Relaxed structures: WMoSn

One point defect at a time was put into WMoSn: Sn vacancy; W vacancy. The perfect cell has 30 atoms. Its lattice was held, and the atoms relaxed.

A neutral Sn vacancy in WMoSn (I4/mmm), 30-atom cell, relaxed in r2SCAN:
{"group": "I4", "cell": {"a": 7.147, "c": 21.94}, "sites": [["Mo", "2a", 0, 0, 0.0478], ["Mo", "2a", 0, 0, 0.7536], ["Mo", "8c", 0.1008, 0.6976, 0.2521], ["Mo", "8c", 0.101, 0.699, 0.5476], ["Sn", "2a", 0, 0, 0.4655], ["Sn", "8c", 0.0993, 0.7004, 0.9648], ["Sn", "8c", 0.1199, 0.6937, 0.8345], ["W", "2a", 0, 0, 0.1883], ["W", "2a", 0, 0, 0.6128], ["W", "8c", 0.0988, 0.7004, 0.6874], ["W", "8c", 0.099, 0.7004, 0.1129]]}

A neutral Sn vacancy in WMoSn (I4/mmm), 30-atom cell, relaxed in PBEsol:
{"group": "I4", "cell": {"a": 7.097, "c": 21.888}, "sites": [["Mo", "2a", 0, 0, 0.2481], ["Mo", "2a", 0, 0, 0.9536], ["Mo", "8c", 0.1008, 0.6994, 0.7479], ["Mo", "8c", 0.1008, 0.6975, 0.452], ["Sn", "2a", 0, 0, 0.6623], ["Sn", "8c", 0.0997, 0.7002, 0.1648], ["Sn", "8c", 0.1212, 0.6935, 0.0349], ["W", "2a", 0, 0, 0.3881], ["W", "2a", 0, 0, 0.8129], ["W", "8c", 0.0991, 0.7004, 0.8872], ["W", "8c", 0.0992, 0.7005, 0.3132]]}

A neutral W vacancy in WMoSn (I4/mmm), 30-atom cell, relaxed in r2SCAN:
{"group": "I4", "cell": {"a": 7.147, "c": 21.94}, "sites": [["Mo", "2a", 0, 0, 0.0483], ["Mo", "2a", 0, 0, 0.7535], ["Mo", "8c", 0.0979, 0.7047, 0.2499], ["Mo", "8c", 0.0997, 0.6984, 0.5486], ["Sn", "2a", 0, 0, 0.3343], ["Sn", "2a", 0, 0, 0.4658], ["Sn", "8c", 0.0977, 0.6976, 0.8337], ["Sn", "8c", 0.1006, 0.6996, 0.9657], ["W", "2a", 0, 0, 0.6132], ["W", "8c", 0.0992, 0.7038, 0.1142], ["W", "8c", 0.1011, 0.6997, 0.6874]]}

A neutral W vacancy in WMoSn (I4/mmm), 30-atom cell, relaxed in PBEsol:
{"group": "I4", "cell": {"a": 7.097, "c": 21.888}, "sites": [["Mo", "2a", 0, 0, 0.2485], ["Mo", "2a", 0, 0, 0.9531], ["Mo", "8c", 0.0979, 0.7055, 0.4499], ["Mo", "8c", 0.0998, 0.6984, 0.7486], ["Sn", "2a", 0, 0, 0.5347], ["Sn", "2a", 0, 0, 0.6657], ["Sn", "8c", 0.0977, 0.6975, 0.0337], ["Sn", "8c", 0.1006, 0.6997, 0.1655], ["W", "2a", 0, 0, 0.8134], ["W", "8c", 0.0993, 0.7041, 0.3145], ["W", "8c", 0.1007, 0.6994, 0.8871]]}
